Computed properties of ZrTaNbN3 (Cm)

This crystal was derived from HfTaNbN3 (Cm; itself made from NbN by substitution) by replacing Hf by Zr.

Method
PBE: plane-wave DFT (VASP), gave the structure
MACE-MPA-0: machine-learned potential, relaxed for itself

Computing times, on virtual CPUs of a shared server
Method | k-points | One run
PBE (VASP) | 11×11×5 | 2.7 min on 12 CPUs
r2SCAN (VASP) | 11×11×5 | 4.7 min on 16 CPUs
MACE-MPA-0 | n/a | under 1 s on 1 CPU
One run is the wall time to compute the 12-atom cell from scratch, at fixed geometry with those k-points, plus any analysis of its bands, orbitals and charges, which differs between methods.

The density of states is a broadened average over interpolated bands, and can be 20% or more from the value at the Fermi level itself.

Structure
Monoclinic, Cm (No. 8), with a = 12.303 Å, b = 3.043 Å, c = 7.673 Å, β = 111.1°
N 2a (0.8298, 0, 0.159), 2a (0.9982, 0, 0.999), 2a (0.5013, 0, 0.502), 2a (0.6734, 0, 0.338), 2a (0.1700, 0, 0.838), 2a (0.3274, 0, 0.664)
Nb 2a (0.3055, 0, 0.355), 2a (0.6396, 0, 0.034)
Zr 2a (0.0288, 0, 0.306), 2a (0.9720, 0, 0.695)
Ta 2a (0.6949, 0, 0.643), 2a (0.3590, 0, 0.967)

Properties
Method | Formation energy (eV/atom) | Volume per atom (Å³) | Bulk modulus (GPa) | Density of states within 0.4 eV of E_F (states/eV per atom)
PBE | −1.292 | 11.16 | n/a | 0.33
MACE-MPA-0 | −1.290 | 11.24 | 310 | n/a

It has no band gap in PBE, and the states at the Fermi level are mainly Nb d, Ta d and Zr d.

Stability
At 0 K, MACE-MPA-0 finds no imaginary vibration in a supercell of 24 atoms.